Computed properties of TiSnSe4 (I-4m2)

This crystal was derived from TiSnO4 (I-4m2) by replacing O by Se.

The geometry is from PBE (VASP, 520 eV cutoff) under symmetry constraints. Single-point runs followed with G0W0@PBE (VASP) and r2SCAN (GPAW). Values from the machine-learned potential MACE-MPA-0 follow a separate relaxation.

Computing times, on virtual CPUs of a shared server
Method | k-points | One run
PBE (VASP) | 5×5×5 | not given
r2SCAN (GPAW) | 5×5×5 | 7.6 min on 2 CPUs
PBE0 (VASP) | 3×3×3 | not given
G0W0@PBE (VASP) | 2×2×2 | not given
MACE-MPA-0 | n/a | under 1 s on 1 CPU
One run is the wall time to compute the 6-atom cell from scratch, at fixed geometry with those k-points, plus any analysis of its bands, orbitals and charges, which differs between methods.

A machine-learned potential finds that this structure, once disturbed, distorts and gains at least 72 meV per atom. The G0W0@PBE k-mesh misses a band edge, which was reached by a step of 0.29 eV along the PBE bands.

Tetragonal, I-4m2 (No. 119), with a = 5.250 Å, c = 12.525 Å
Se 4f (1/2, 0, 0.0518), 4e (0, 0, 0.2132)
Ti 2d (1/2, 0, 1/4)
Sn 2a (0, 0, 0)

Ti has 6 Se at 2.48 to 2.67 Å; Sn has 6 Se at 2.67 to 2.70 Å.

Band gap (eV): PBE gives 0.10, G0W0@PBE gives 0.65, r2SCAN gives 0.27
Formation energy (eV/atom): PBE gives −0.513, MACE-MPA-0 gives −0.505
Volume per atom (Å³): PBE gives 28.77, MACE-MPA-0 gives 29.13
Highest TO phonon at Γ (cm⁻¹): PBE gives 303, MACE-MPA-0 gives 206

The PBE gap is so narrow that the bands may be crossed or inverted. The hybrid PBE0 in the program VASP disagrees on the band gap, giving 1.46 eV. G0W0@LDA in the program ABINIT has no result, as it failed a test of convergence.

At 0 K, PBE finds it unstable, with imaginary vibration at the zone centre (down to 73i cm⁻¹).